AuAgCu6In4 (P3m1)

The starting structure is that of Cu2In (P6_3/mmc), with 1/8 of the Cu replaced by Au and 1/8 of the Cu replaced by Ag in one ordered arrangement.

Method
VASP relaxed the cell in r2SCAN, with PBE PAW potentials (Cu, Ag, In_d, Au), a 500 eV cutoff, Gaussian smearing of 0.1 eV. A copy was also relaxed with PBEsol (VASP) and the machine-learned potential MACE-MPA-0.

Computing times, on virtual CPUs of a shared Intel Xeon server
Method | k-points | One run
r2SCAN (VASP) | 9×9×3 | 4 min on 12 CPUs
PBEsol (VASP) | 9×9×3 | 1.9 min on 4 CPUs
mBEEF (VASP) | 9×9×3 | 4.4 min on 16 CPUs
HSE06 (VASP) | 10×10×4 | 3.7 h on 16 CPUs
MACE-MPA-0 | n/a | under 1 s on 1 CPU
One run is the wall time to compute the 12-atom cell from scratch, at fixed geometry with those k-points, plus any analysis of its bands, orbitals and charges, which differs between methods. HSE06 (VASP) takes its exact exchange from every second k-point along each axis.

A machine-learned potential finds that this structure, once disturbed, distorts and gains at least 56 meV per atom. Optical values are for the mean permittivity over polarisations, from direct transitions, broadened by 0.1 eV or more, and lack excitons, local fields and phonons. They have a k-mesh of their own (12×12×4), which can leave them a few per cent off. Free electrons have Gaussian fillings of 0.2 eV here, and an assumed damping of 0.1 eV. In tests on known metals, the reflectance of orange or red light was typically 5 points off, but up to 30 in coloured ones such as copper and gold. In tests on known crystals, the index and extinction at 193 nm were typically 0.1 off, and at times 0.6. The density of states is a broadened average over interpolated bands, and can be 20% or more from the value at the Fermi level itself.

Properties
Property | r2SCAN | PBEsol | MACE-MPA-0
Formation energy (eV/atom) | 0.040 | 0.041 | 0.062
Volume per atom (Å³) | 15.97 | 15.64 | 16.53
Reflectance at 589 nm (%) | 66.8 | 68.7 | n/a
Refractive index at 589 nm | 2.43 | 2.28 | n/a
Extinction coefficient at 193 nm | 1.84 | 1.86 | n/a
Density of states within 0.4 eV of E_F (states/eV per atom) | 0.23 | 0.24 | n/a

It has no band gap in r2SCAN. It has none in HSE06 either. MS2 in the program VASP has no result, as its relaxation didn't settle in 14 steps.

Stability
At 0 K, MACE-MPA-0 finds a vibration that is very soft or unstable. In r2SCAN it is unstable against its elements.

Structure
The crystal is trigonal (P3m1). Its primitive cell in extended XYZ format, in Å:
12
Lattice="4.445 0 0 -2.2225 3.8495 0 0 0 11.2015" pbc="T T T"
Cu 0 2.566 0.119
Cu 0 2.566 2.733
Cu 0 0 1.882
Cu 2.222 1.283 3.766
Cu 0 2.566 5.286
Cu 0 2.566 8.465
Ag 2.222 1.283 9.324
In 0 0 4.482
In 2.222 1.283 1.155
In 0 0 10.376
In 2.222 1.283 6.47
Au 0 0 7.549